Relaxed structures: LaOs4As12

In LaOs4As12, one As atom in 24 was replaced by P, Zn or Ge. All runs used one cell of 34 atoms, in which the atoms and the lattice relaxed.

P substituting for As in LaOs4As12 (Im-3), 1 in 24, relaxed in r2SCAN:
34
Lattice="0 8.5392 0 8.5655 0 -0.002 0.002 0 -8.5676" pbc="T T T"
La 0.007 0 -8.558
As 5.583 1.274 -8.566
As 5.583 7.265 -8.566
As 8.566 2.98 -7.284
As 3 4.27 -7.344
As 5.546 4.27 -7.283
As 8.566 5.559 -7.284
Os 2.145 2.138 -6.432
Os 6.428 2.136 -6.425
Os 2.145 6.401 -6.432
Os 6.428 6.404 -6.425
As 1.293 0 -5.565
As 7.291 0 -5.575
As 4.285 1.294 -5.561
As 4.285 7.245 -5.561
As 1.293 2.995 -4.287
As 7.27 2.993 -4.283
La 4.249 4.27 -4.279
As 1.293 5.545 -4.287
As 7.27 5.546 -4.283
As 1.301 0 -2.968
As 7.3 0 -2.979
As 4.287 1.297 -3.005
As 4.287 7.242 -3.005
Os 6.425 2.138 -2.139
Os 2.167 2.192 -2.127
Os 2.167 6.347 -2.127
Os 6.425 6.401 -2.139
As 8.564 2.989 -1.281
P 2.987 4.27 -1.334
As 5.499 4.27 -1.301
As 8.564 5.55 -1.281
As 2.998 1.283 -0.002
As 2.998 7.256 -0.002

P substituting for As in LaOs4As12 (Im-3), 1 in 24, relaxed in PBE:
34
Lattice="0 8.5958 0 8.6259 0 -0.001 0.001 0 -8.6282" pbc="T T T"
La 0.004 0 -8.616
As 5.627 1.287 -8.625
As 5.627 7.308 -8.625
As 3.016 4.298 -7.396
As 0 2.993 -7.33
As 5.588 4.298 -7.325
As 0 5.603 -7.33
Os 6.473 2.149 -6.47
Os 2.16 2.152 -6.477
Os 2.16 6.443 -6.477
Os 6.473 6.447 -6.47
As 1.307 0 -5.609
As 7.338 0 -5.619
As 4.315 1.309 -5.604
As 4.315 7.286 -5.604
As 1.307 3.009 -4.318
As 7.314 3.009 -4.312
La 4.271 4.298 -4.303
As 1.307 5.586 -4.318
As 7.314 5.587 -4.312
As 1.318 0 -2.978
As 7.349 0 -2.992
As 4.318 1.312 -3.021
As 4.318 7.283 -3.021
Os 6.47 2.152 -2.153
Os 6.47 6.443 -2.153
Os 2.184 2.211 -2.142
Os 2.184 6.385 -2.142
P 3.003 4.298 -1.356
As 8.624 3.002 -1.294
As 5.537 4.298 -1.316
As 8.624 5.593 -1.294
As 3.013 1.297 -0.003
As 3.013 7.299 -0.003

Zn substituting for As in LaOs4As12 (Im-3), 1 in 24, relaxed in r2SCAN:
34
Lattice="0 8.5398 0 8.5878 0 -0.0057 0.0056 0 -8.6411" pbc="T T T"
La 8.575 0 -8.596
As 0.006 2.964 -7.365
As 0.006 5.575 -7.365
As 5.589 4.27 -7.336
As 3.056 4.27 -7.189
Os 2.145 2.121 -6.49
Os 6.444 2.128 -6.5
Os 2.145 6.419 -6.49
Os 6.444 6.411 -6.5
As 1.279 0 -5.645
As 7.308 0 -5.623
As 4.299 1.288 -5.633
As 4.299 7.252 -5.633
As 1.285 2.997 -4.347
As 7.274 2.995 -4.338
La 4.336 4.27 -4.346
As 1.285 5.543 -4.347
As 7.274 5.544 -4.338
As 4.28 1.288 -3.076
As 4.28 7.252 -3.076
As 1.281 0 -2.998
As 7.309 0 -3.015
Os 2.131 2.101 -2.219
Os 6.406 2.152 -2.163
Os 2.131 6.439 -2.219
Os 6.406 6.388 -2.163
As 0.037 2.972 -1.295
As 5.768 4.27 -1.296
As 0.037 5.568 -1.295
Zn 2.933 4.27 -1.034
As 2.993 1.293 -0.037
As 5.583 1.271 -0.01
As 2.993 7.247 -0.037
As 5.583 7.269 -0.01

Zn substituting for As in LaOs4As12 (Im-3), 1 in 24, relaxed in PBE:
34
Lattice="0 8.6031 0 8.6477 0 -0.0069 0.0069 0 -8.7002" pbc="T T T"
La 8.634 0 -8.66
As 0.006 2.981 -7.411
As 5.635 4.302 -7.381
As 0.006 5.622 -7.411
As 3.073 4.302 -7.229
Os 2.161 2.138 -6.536
Os 6.49 2.145 -6.543
Os 2.161 6.465 -6.536
Os 6.49 6.458 -6.543
As 1.29 0 -5.696
As 7.354 0 -5.669
As 4.329 1.304 -5.675
As 4.329 7.299 -5.675
As 1.303 3.015 -4.374
As 7.321 3.012 -4.365
La 4.377 4.302 -4.376
As 1.303 5.588 -4.374
As 7.321 5.591 -4.365
As 4.309 1.303 -3.092
As 4.309 7.3 -3.092
As 1.289 0 -3.021
As 7.349 0 -3.032
Os 2.143 2.11 -2.233
Os 6.452 2.165 -2.178
Os 6.452 6.438 -2.178
Os 2.143 6.493 -2.233
As 0.036 2.986 -1.308
As 5.811 4.302 -1.304
As 0.036 5.617 -1.308
Zn 2.967 4.302 -1.069
As 3.007 1.305 -0.037
As 5.627 1.285 -0.01
As 3.007 7.298 -0.037
As 5.627 7.318 -0.01

Ge substituting for As in LaOs4As12 (Im-3), 1 in 24, relaxed in r2SCAN:
34
Lattice="0 8.5727 0 8.5804 0 -0.0089 0.0089 0 -8.5924" pbc="T T T"
La 0.028 0 -8.576
As 3.013 1.292 -8.594
As 3.013 7.281 -8.594
As 0.011 2.984 -7.306
As 3.002 4.286 -7.298
As 5.592 4.286 -7.311
As 0.011 5.588 -7.306
Os 6.439 2.139 -6.457
Os 6.439 6.433 -6.457
Os 2.152 2.134 -6.437
Os 2.152 6.439 -6.437
As 1.279 0 -5.607
As 7.306 0 -5.604
As 4.299 1.294 -5.585
As 4.299 7.279 -5.585
As 1.304 2.998 -4.291
As 7.283 3.01 -4.302
La 4.279 4.286 -4.318
As 1.304 5.574 -4.291
As 7.283 5.563 -4.302
As 1.256 0 -3.02
As 7.307 0 -3.008
As 4.292 1.29 -3.026
As 4.292 7.283 -3.026
Os 2.147 2.109 -2.151
Os 2.147 6.464 -2.151
Os 6.433 2.146 -2.15
Os 6.433 6.426 -2.15
As 0.024 2.983 -1.276
Ge 2.92 4.286 -1.28
As 5.635 4.286 -1.309
As 0.024 5.59 -1.276
As 5.588 1.28 -0.009
As 5.588 7.293 -0.009

Ge substituting for As in LaOs4As12 (Im-3), 1 in 24, relaxed in PBE:
34
Lattice="0 8.6331 0 8.6403 0 -0.01 0.01 0 -8.6531" pbc="T T T"
La 0.029 0 -8.642
As 0.012 3 -7.353
As 5.634 4.317 -7.354
As 0.012 5.633 -7.353
As 3.024 4.317 -7.335
Os 2.168 2.15 -6.482
Os 6.486 2.155 -6.502
Os 2.168 6.483 -6.482
Os 6.486 6.478 -6.502
As 1.294 0 -5.654
As 7.353 0 -5.649
As 4.33 1.309 -5.628
As 4.33 7.324 -5.628
La 4.317 4.317 -4.351
As 1.32 3.015 -4.321
As 7.33 3.026 -4.332
As 1.32 5.618 -4.321
As 7.33 5.607 -4.332
As 1.27 0 -3.039
As 7.348 0 -3.025
As 4.321 1.307 -3.04
As 4.321 7.326 -3.04
Os 2.157 2.124 -2.167
Os 6.481 2.16 -2.166
Os 2.157 6.509 -2.167
Os 6.481 6.473 -2.166
As 0.021 2.998 -1.29
Ge 2.959 4.317 -1.296
As 5.657 4.317 -1.329
As 0.021 5.635 -1.29
As 3.019 1.307 -0.003
As 5.633 1.294 -0.01
As 3.019 7.326 -0.003
As 5.633 7.339 -0.01
